Relaxed structures: YGe2TaO8

A uniaxial stress strained YGe2TaO8 along [001]. Positive strain is tensile. The atoms and the rest of the lattice relaxed, so that the only stress is the imposed one.

YGe2TaO8 (I-4m2), relaxed in PBEsol (GPAW):
{"group": "I-4m2", "cell": {"a": 6.777, "c": 6.235}, "sites": [["Ge", "2b", 0, 0, 0.5], ["Ge", "2c", 0, 0.5, 0.25], ["O", "8i", 0, 0.1991, 0.6848], ["O", "8i", 0, 0.3236, 0.0416], ["Ta", "2d", 0, 0.5, 0.75], ["Y", "2a", 0, 0, 0]]}

YGe2TaO8 (I-4m2), relaxed in LAK (VASP):
{"group": "I-4m2", "cell": {"a": 6.806, "c": 6.276}, "sites": [["Ge", "2b", 0, 0, 0.5], ["Ge", "2c", 0, 0.5, 0.25], ["O", "8i", 0, 0.1991, 0.6803], ["O", "8i", 0, 0.3246, 0.0455], ["Ta", "2d", 0, 0.5, 0.75], ["Y", "2a", 0, 0, 0]]}

YGe2TaO8 (I-4m2), +1.5% uniaxial strain along [001], relaxed in PBEsol (GPAW):
{"group": "I-4m2", "cell": {"a": 6.745, "c": 6.328}, "sites": [["Ge", "2b", 0, 0, 0.5], ["Ge", "2c", 0, 0.5, 0.25], ["O", "8i", 0, 0.1988, 0.685], ["O", "8i", 0, 0.3237, 0.0423], ["Ta", "2d", 0, 0.5, 0.75], ["Y", "2a", 0, 0, 0]]}

YGe2TaO8 (I-4m2), +1.5% uniaxial strain along [001], relaxed in LAK (VASP):
{"group": "I-4m2", "cell": {"a": 6.774, "c": 6.37}, "sites": [["Ge", "2b", 0, 0, 0.5], ["Ge", "2c", 0, 0.5, 0.25], ["O", "8i", 0, 0.1991, 0.6804], ["O", "8i", 0, 0.3245, 0.0465], ["Ta", "2d", 0, 0.5, 0.75], ["Y", "2a", 0, 0, 0]]}

YGe2TaO8 (I-4m2), +3% uniaxial strain along [001], relaxed in PBEsol (GPAW):
{"group": "I-4m2", "cell": {"a": 6.714, "c": 6.422}, "sites": [["Ge", "2b", 0, 0, 0.5], ["Ge", "2c", 0, 0.5, 0.25], ["O", "8i", 0, 0.1988, 0.6848], ["O", "8i", 0, 0.3237, 0.0434], ["Ta", "2d", 0, 0.5, 0.75], ["Y", "2a", 0, 0, 0]]}

YGe2TaO8 (I-4m2), +3% uniaxial strain along [001], relaxed in LAK (VASP):
{"group": "I-4m2", "cell": {"a": 6.745, "c": 6.464}, "sites": [["Ge", "2b", 0, 0, 0.5], ["Ge", "2c", 0, 0.5, 0.25], ["O", "8i", 0, 0.1993, 0.6802], ["O", "8i", 0, 0.3242, 0.0479], ["Ta", "2d", 0, 0.5, 0.75], ["Y", "2a", 0, 0, 0]]}

YGe2TaO8 (I-4m2), +4.5% uniaxial strain along [001], relaxed in PBEsol (GPAW):
{"group": "I-4m2", "cell": {"a": 6.684, "c": 6.515}, "sites": [["Ge", "2b", 0, 0, 0.5], ["Ge", "2c", 0, 0.5, 0.25], ["O", "8i", 0, 0.1989, 0.6844], ["O", "8i", 0, 0.3235, 0.0448], ["Ta", "2d", 0, 0.5, 0.75], ["Y", "2a", 0, 0, 0]]}

YGe2TaO8 (I-4m2), +4.5% uniaxial strain along [001], relaxed in LAK (VASP):
{"group": "I-4m2", "cell": {"a": 6.716, "c": 6.558}, "sites": [["Ge", "2b", 0, 0, 0.5], ["Ge", "2c", 0, 0.5, 0.25], ["O", "8i", 0, 0.1996, 0.6797], ["O", "8i", 0, 0.3238, 0.0496], ["Ta", "2d", 0, 0.5, 0.75], ["Y", "2a", 0, 0, 0]]}

YGe2TaO8 (I-4m2), +4.5% uniaxial strain along [001], other dimensions held, relaxed in PBEsol (GPAW):
{"group": "I-4m2", "cell": {"a": 6.776, "c": 6.515}, "sites": [["Ge", "2b", 0, 0, 0.5], ["Ge", "2c", 0, 0.5, 0.25], ["O", "8i", 0, 0.1986, 0.6843], ["O", "8i", 0, 0.3244, 0.044], ["Ta", "2d", 0, 0.5, 0.75], ["Y", "2a", 0, 0, 0]]}

YGe2TaO8 (I-4m2), +4.5% uniaxial strain along [001], other dimensions held, relaxed in LAK (VASP):
{"group": "I-4m2", "cell": {"a": 6.806, "c": 6.558}, "sites": [["Ge", "2b", 0, 0, 0.5], ["Ge", "2c", 0, 0.5, 0.25], ["O", "8i", 0, 0.1991, 0.6798], ["O", "8i", 0, 0.3248, 0.0486], ["Ta", "2d", 0, 0.5, 0.75], ["Y", "2a", 0, 0, 0]]}
